Trigonal Hf2TaZr3N6 from first principles

Hf2TaZr3N6 was derived from Hf2TaNb3N6 (R32; itself made from NbN by substitution) by replacing Nb by Zr.

r2SCAN: meta-GGA DFT (our DFT code), gave the structure
HSE06: hybrid DFT (our DFT code), at the r2SCAN geometry
PBEsol: plane-wave DFT (our DFT code), relaxed for itself
HSE12+SOC: hybrid DFT (our DFT code), at the r2SCAN geometry

Computing times, on virtual CPUs of a shared AMD EPYC server
Method | k-points | One run
r2SCAN (our DFT code) | 7×7×7 | 1.8 min on 1 CPU
PBEsol (our DFT code) | 7×7×7 | 67 s on 1 CPU
r2SCAN-L (VASP) | 7×7×7 | not given
r2SCAN+SOC (our DFT code) | 7×7×7 | 2.8 min on 2 CPUs
HSE06 (our DFT code) | 7×7×7 | 92 s on 8 CPUs
HSE12+SOC (our DFT code) | 7×7×7 | 6.2 min on 16 CPUs
One run is the wall time to compute the 12-atom cell from scratch, at fixed geometry with those k-points, plus any analysis of its bands, orbitals and charges, which differs between methods.

HSE06 tends to make a metal's bands too wide and its moments too large, so a GGA is often nearer to measurement. HSE12+SOC tends to make a metal's bands too wide and its moments too large, so a GGA is often nearer to measurement. HSE12 is a refit of the screened hybrid HSE06, with more exact exchange. The density of states is a broadened average over interpolated bands, and can be 20% or more from the value at the Fermi level itself.

The crystal is trigonal, R32 (No. 155, hexagonal axes), with a = 5.429 Å, c = 16.391 Å. Its sites are N 18f (0.3282, 0.3282, 0.0813); Zr 9e (0, 1/3, 1/2); Hf 6c (0, 0, 0.3334); Ta 3a (0, 0, 0).

At 0 K, the machine-learned potential SevenNet-l3i5 finds no imaginary vibration at the zone centre.

Property | Method and value
Formation energy (eV/atom) | r2SCAN gives −1.770, PBEsol gives −1.768
Volume per atom (Å³) | r2SCAN gives 11.62, PBEsol gives 11.40
Bulk modulus (GPa) | PBEsol gives 284
Density of states within 0.4 eV of E_F (states/eV per atom) | r2SCAN gives 0.29, HSE06 gives 0.24, PBEsol gives 0.30, HSE12+SOC gives 0.22
Shear modulus (GPa) | PBEsol gives 165
Debye temperature from elasticity (K) | PBEsol gives 572
Highest phonon at Γ (cm⁻¹) | PBEsol gives 657

It has no band gap in r2SCAN. It has none in HSE06 or HSE12+SOC either.